Relaxed structures: LaIrGe

One point defect at a time was put into LaIrGe: Ge vacancy; Ir-on-Ge antisite; H interstitial. The perfect cell has 24 atoms. Its lattice was held, and the atoms relaxed.

LaIrGe (P63/mmc), relaxed in PBEsol:
{"group": "P6_3/mmc", "cell": {"a": 4.25, "c": 8.341}, "sites": [["Ge", "2d", "1/3", "2/3", 0.75], ["Ir", "2c", "1/3", "2/3", 0.25], ["La", "2a", 0, 0, 0]]}

A neutral Ge vacancy in LaIrGe (P63/mmc), 24-atom cell, relaxed in r2SCAN:
{"group": "P-6m2", "cell": {"a": 8.511, "c": 8.613}, "sites": [["Ge", "1b", 0, 0, 0.5], ["Ge", "3j", 0.325, 0.1625, 0], ["Ge", "3k", 0.501, 0.002, 0.5], ["Ir", "1a", 0, 0, 0], ["Ir", "1d", "1/3", "2/3", 0.5], ["Ir", "3j", 0.509, 0.0181, 0], ["Ir", "3k", 0.3325, 0.1663, 0.5], ["La", "2i", "2/3", "1/3", 0.2443], ["La", "6n", 0.1696, 0.3392, 0.2489]]}

A neutral Ge vacancy in LaIrGe (P63/mmc), 24-atom cell, relaxed in PBEsol:
{"group": "P-6m2", "cell": {"a": 8.5, "c": 8.341}, "sites": [["Ge", "1e", "2/3", "1/3", 0], ["Ge", "3j", 0.1676, 0.3352, 0], ["Ge", "3k", 0.5038, 0.0075, 0.5], ["Ir", "1a", 0, 0, 0], ["Ir", "1f", "2/3", "1/3", 0.5], ["Ir", "3j", 0.5002, 0.0005, 0], ["Ir", "3k", 0.1743, 0.3485, 0.5], ["La", "2h", "1/3", "2/3", 0.2551], ["La", "6n", 0.3266, 0.1633, 0.2518]]}

A neutral Ir-on-Ge antisite in LaIrGe (P63/mmc), 24-atom cell, relaxed in r2SCAN:
{"group": "P-6m2", "cell": {"a": 8.511, "c": 8.613}, "sites": [["Ge", "1b", 0, 0, 0.5], ["Ge", "3j", 0.3303, 0.1652, 0], ["Ge", "3k", 0.5008, 0.0016, 0.5], ["Ir", "1a", 0, 0, 0], ["Ir", "1c", "1/3", "2/3", 0], ["Ir", "1d", "1/3", "2/3", 0.5], ["Ir", "3j", 0.5031, 0.0062, 0], ["Ir", "3k", 0.3335, 0.1667, 0.5], ["La", "2i", "2/3", "1/3", 0.2491], ["La", "6n", 0.1689, 0.3378, 0.2505]]}

A neutral Ir-on-Ge antisite in LaIrGe (P63/mmc), 24-atom cell, relaxed in PBEsol:
{"group": "P-6m2", "cell": {"a": 8.5, "c": 8.341}, "sites": [["Ge", "1e", "2/3", "1/3", 0], ["Ge", "3j", 0.1674, 0.3348, 0], ["Ge", "3k", 0.5012, 0.0023, 0.5], ["Ir", "1a", 0, 0, 0], ["Ir", "1b", 0, 0, 0.5], ["Ir", "1f", "2/3", "1/3", 0.5], ["Ir", "3j", 0.0011, 0.5005, 0], ["Ir", "3k", 0.1697, 0.3393, 0.5], ["La", "2h", "1/3", "2/3", 0.2509], ["La", "6n", 0.3285, 0.1642, 0.2492]]}

A neutral H interstitial in LaIrGe (P63/mmc), 24-atom cell, relaxed in r2SCAN:
{"group": "P3m1", "cell": {"a": 8.511, "c": 8.613}, "sites": [["Ge", "1a", 0, 0, 0.2501], ["Ge", "1c", "2/3", "1/3", 0.7466], ["Ge", "3d", 0.0013, 0.5006, 0.249], ["Ge", "3d", 0.1666, 0.3332, 0.7523], ["H", "1c", "2/3", "1/3", 0.4583], ["Ir", "1a", 0, 0, 0.7498], ["Ir", "1c", "2/3", "1/3", 0.2601], ["Ir", "3d", 0.0019, 0.5009, 0.7549], ["Ir", "3d", 0.1668, 0.3335, 0.2519], ["La", "1b", "1/3", "2/3", 0.0001], ["La", "1b", "1/3", "2/3", 0.5018], ["La", "3d", 0.3305, 0.1652, 0.5036], ["La", "3d", 0.336, 0.168, 0.9994]]}

A neutral H interstitial in LaIrGe (P63/mmc), 24-atom cell, relaxed in PBEsol:
{"group": "P3m1", "cell": {"a": 8.5, "c": 8.341}, "sites": [["Ge", "1a", 0, 0, 0.258], ["Ge", "1b", "1/3", "2/3", 0.7525], ["Ge", "3d", 0.0004, 0.5002, 0.2471], ["Ge", "3d", 0.3343, 0.1672, 0.75], ["H", "1a", 0, 0, 0.5326], ["Ir", "1a", 0, 0, 0.742], ["Ir", "1b", "1/3", "2/3", 0.2499], ["Ir", "3d", 0.0002, 0.5001, 0.7488], ["Ir", "3d", 0.3359, 0.1679, 0.2452], ["La", "1c", "2/3", "1/3", 0.4971], ["La", "1c", "2/3", "1/3", 0.9987], ["La", "3d", 0.1646, 0.3291, 0.001], ["La", "3d", 0.1683, 0.3367, 0.4977]]}
